Computed properties of AgCuSb2S4 (I-42m)

AgCuSb2S4 was built from AgCuIn2S4 (I-42m) by replacing In by Sb.

Method
PBEsol: plane-wave DFT (our DFT code), gave the structure
SevenNet-l3i5: machine-learned potential, relaxed for itself

Computing times, on virtual CPUs of a shared AMD EPYC server
Method | k-points | One run
PBEsol (our DFT code) | 9×9×9 | 59 s on 1 CPU
mTASK (VASP) | 9×9×9 | not given
HSE06 (VASP) | 5×5×5 | not given
SevenNet-l3i5 | n/a | under 1 s on 1 CPU
One run is the wall time to compute the 8-atom cell from scratch, at fixed geometry with those k-points, plus any analysis of its bands, orbitals and charges, which differs between methods.

The cell's proportions changed by 70% as it relaxed. A machine-learned potential finds that this structure, once disturbed, distorts and gains at least 121 meV per atom. The formation energy's elemental references include the S8 molecule. The density of states is a broadened average over interpolated bands, and can be 20% or more from the value at the Fermi level itself.

Structure
The crystal is tetragonal (I-42m). Its primitive cell in JSON:
{"lattice_angstrom": [[-3.3036, 3.3036, 3.8315], [3.3036, -3.3036, 3.8315], [3.3036, 3.3036, -3.8315]], "species": ["S", "S", "S", "S", "Cu", "Ag", "Sb", "Sb"], "fractional": [[0.1662, 0.6329, 0.0], [0.3671, 0.3671, 0.5333], [0.6329, 0.1662, 0.0], [0.8338, 0.8338, 0.4667], [0.5, 0.5, 0.0], [0.0, 0.0, 0.0], [0.25, 0.75, 0.5], [0.75, 0.25, 0.5]]}

Properties
Property | Method and value
Formation energy (eV/atom) | PBEsol gives −0.083, SevenNet-l3i5 gives −0.089
Volume per atom (Å³) | PBEsol gives 20.91, SevenNet-l3i5 gives 22.61
Density of states at E_F (states/eV per atom) | PBEsol gives 0.27
Highest phonon at Γ (cm⁻¹) | PBEsol gives 247, SevenNet-l3i5 gives 263

It has no band gap in PBEsol. r2SCAN in our DFT code has no result, as it relaxes the crystal to another structure. The hybrid HISS in our DFT code has no result, as it relaxes the crystal to another structure.

Stability
At 0 K, PBEsol finds it unstable, with imaginary vibration at the zone centre (down to 65i cm⁻¹).